Relaxed structures: In3GaTe2Se2

Biaxial strain was applied to In3GaTe2Se2 in the (0001) plane. Positive strain is tensile. The atoms and the rest of the lattice relaxed, so that the only stress is the imposed one.

In3GaTe2Se2 (P3m1), relaxed in LDA (CP2K):
{"group": "P3m1", "cell": {"a": 4.067, "c": 16.832}, "sites": [["Ga", "1a", 0, 0, 0.1652], ["In", "1a", 0, 0, 0.3188], ["In", "1c", "2/3", "1/3", 0.6659], ["In", "1c", "2/3", "1/3", 0.829], ["Se", "1a", 0, 0, 0.5926], ["Se", "1c", "2/3", "1/3", 0.1046], ["Te", "1a", 0, 0, 0.9172], ["Te", "1c", "2/3", "1/3", 0.4068]]}

In3GaTe2Se2 (P3m1), +0.8% biaxial strain in the (0001) plane, relaxed in r2SCAN+D3(BJ) (VASP):
{"group": "P3m1", "cell": {"a": 4.137, "c": 17.14}, "sites": [["Ga", "1a", 0, 0, 0.1659], ["In", "1a", 0, 0, 0.3183], ["In", "1c", "2/3", "1/3", 0.6661], ["In", "1c", "2/3", "1/3", 0.8284], ["Se", "1a", 0, 0, 0.5956], ["Se", "1c", "2/3", "1/3", 0.1079], ["Te", "1a", 0, 0, 0.9141], ["Te", "1c", "2/3", "1/3", 0.4037]]}

In3GaTe2Se2 (P3m1), +0.8% biaxial strain in the (0001) plane, relaxed in rev-vdW-DF2 (VASP):
{"group": "P3m1", "cell": {"a": 4.174, "c": 17.047}, "sites": [["Ga", "1a", 0, 0, 0.1648], ["In", "1a", 0, 0, 0.3197], ["In", "1c", "2/3", "1/3", 0.665], ["In", "1c", "2/3", "1/3", 0.8294], ["Se", "1a", 0, 0, 0.5927], ["Se", "1c", "2/3", "1/3", 0.1051], ["Te", "1a", 0, 0, 0.9166], ["Te", "1c", "2/3", "1/3", 0.4066]]}

In3GaTe2Se2 (P3m1), +0.8% biaxial strain in the (0001) plane, relaxed in LDA (CP2K):
{"group": "P3m1", "cell": {"a": 4.099, "c": 16.737}, "sites": [["Ga", "1a", 0, 0, 0.1647], ["In", "1a", 0, 0, 0.3192], ["In", "1c", "2/3", "1/3", 0.6653], ["In", "1c", "2/3", "1/3", 0.8295], ["Se", "1a", 0, 0, 0.5927], ["Se", "1c", "2/3", "1/3", 0.1047], ["Te", "1a", 0, 0, 0.9171], ["Te", "1c", "2/3", "1/3", 0.4067]]}

In3GaTe2Se2 (P3m1), +1.6% biaxial strain in the (0001) plane, relaxed in r2SCAN+D3(BJ) (VASP):
{"group": "P3m1", "cell": {"a": 4.169, "c": 17.055}, "sites": [["Ga", "1a", 0, 0, 0.1656], ["In", "1a", 0, 0, 0.3189], ["In", "1c", "2/3", "1/3", 0.6655], ["In", "1c", "2/3", "1/3", 0.8287], ["Se", "1a", 0, 0, 0.5958], ["Se", "1c", "2/3", "1/3", 0.1084], ["Te", "1a", 0, 0, 0.9137], ["Te", "1c", "2/3", "1/3", 0.4035]]}

In3GaTe2Se2 (P3m1), +1.6% biaxial strain in the (0001) plane, relaxed in rev-vdW-DF2 (VASP):
{"group": "P3m1", "cell": {"a": 4.207, "c": 16.951}, "sites": [["Ga", "1a", 0, 0, 0.1643], ["In", "1a", 0, 0, 0.3202], ["In", "1c", "2/3", "1/3", 0.6645], ["In", "1c", "2/3", "1/3", 0.83], ["Se", "1a", 0, 0, 0.5929], ["Se", "1c", "2/3", "1/3", 0.1052], ["Te", "1a", 0, 0, 0.9165], ["Te", "1c", "2/3", "1/3", 0.4064]]}

In3GaTe2Se2 (P3m1), +1.6% biaxial strain in the (0001) plane, relaxed in LDA (CP2K):
{"group": "P3m1", "cell": {"a": 4.131, "c": 16.646}, "sites": [["Ga", "1a", 0, 0, 0.1642], ["In", "1a", 0, 0, 0.3198], ["In", "1c", "2/3", "1/3", 0.6648], ["In", "1c", "2/3", "1/3", 0.8299], ["Se", "1a", 0, 0, 0.5929], ["Se", "1c", "2/3", "1/3", 0.105], ["Te", "1a", 0, 0, 0.917], ["Te", "1c", "2/3", "1/3", 0.4065]]}

In3GaTe2Se2 (P3m1), +2.4% biaxial strain in the (0001) plane, relaxed in r2SCAN+D3(BJ) (VASP):
{"group": "P3m1", "cell": {"a": 4.202, "c": 16.965}, "sites": [["Ga", "1a", 0, 0, 0.1652], ["In", "1a", 0, 0, 0.3194], ["In", "1c", "2/3", "1/3", 0.6649], ["In", "1c", "2/3", "1/3", 0.8291], ["Se", "1a", 0, 0, 0.5959], ["Se", "1c", "2/3", "1/3", 0.1088], ["Te", "1a", 0, 0, 0.9134], ["Te", "1c", "2/3", "1/3", 0.4034]]}

In3GaTe2Se2 (P3m1), +2.4% biaxial strain in the (0001) plane, relaxed in rev-vdW-DF2 (VASP):
{"group": "P3m1", "cell": {"a": 4.24, "c": 16.865}, "sites": [["Ga", "1a", 0, 0, 0.1638], ["In", "1a", 0, 0, 0.3206], ["In", "1c", "2/3", "1/3", 0.6639], ["In", "1c", "2/3", "1/3", 0.8304], ["Se", "1a", 0, 0, 0.5931], ["Se", "1c", "2/3", "1/3", 0.1056], ["Te", "1a", 0, 0, 0.9163], ["Te", "1c", "2/3", "1/3", 0.4062]]}

In3GaTe2Se2 (P3m1), +2.4% biaxial strain in the (0001) plane, relaxed in LDA (CP2K):
{"group": "P3m1", "cell": {"a": 4.164, "c": 16.549}, "sites": [["Ga", "1a", 0, 0, 0.1635], ["In", "1a", 0, 0, 0.3201], ["In", "1c", "2/3", "1/3", 0.6643], ["In", "1c", "2/3", "1/3", 0.8306], ["Se", "1a", 0, 0, 0.5932], ["Se", "1c", "2/3", "1/3", 0.1051], ["Te", "1a", 0, 0, 0.917], ["Te", "1c", "2/3", "1/3", 0.4062]]}

In3GaTe2Se2 (P3m1), +2.4% biaxial strain in the (0001) plane, other dimensions held, relaxed in r2SCAN+D3(BJ) (VASP):
{"group": "P3m1", "cell": {"a": 4.202, "c": 17.23}, "sites": [["Ga", "1a", 0, 0, 0.1662], ["In", "1a", 0, 0, 0.3184], ["In", "1c", "2/3", "1/3", 0.6661], ["In", "1c", "2/3", "1/3", 0.8281], ["Se", "1a", 0, 0, 0.5979], ["Se", "1c", "2/3", "1/3", 0.1103], ["Te", "1a", 0, 0, 0.9115], ["Te", "1c", "2/3", "1/3", 0.4014]]}

In3GaTe2Se2 (P3m1), +2.4% biaxial strain in the (0001) plane, other dimensions held, relaxed in rev-vdW-DF2 (VASP):
{"group": "P3m1", "cell": {"a": 4.24, "c": 17.131}, "sites": [["Ga", "1a", 0, 0, 0.165], ["In", "1a", 0, 0, 0.3198], ["In", "1c", "2/3", "1/3", 0.665], ["In", "1c", "2/3", "1/3", 0.8294], ["Se", "1a", 0, 0, 0.595], ["Se", "1c", "2/3", "1/3", 0.1073], ["Te", "1a", 0, 0, 0.9142], ["Te", "1c", "2/3", "1/3", 0.4044]]}

In3GaTe2Se2 (P3m1), +2.4% biaxial strain in the (0001) plane, other dimensions held, relaxed in LDA (CP2K):
{"group": "P3m1", "cell": {"a": 4.164, "c": 16.833}, "sites": [["Ga", "1a", 0, 0, 0.165], ["In", "1a", 0, 0, 0.3193], ["In", "1c", "2/3", "1/3", 0.6654], ["In", "1c", "2/3", "1/3", 0.8293], ["Se", "1a", 0, 0, 0.5951], ["Se", "1c", "2/3", "1/3", 0.1071], ["Te", "1a", 0, 0, 0.9146], ["Te", "1c", "2/3", "1/3", 0.4042]]}
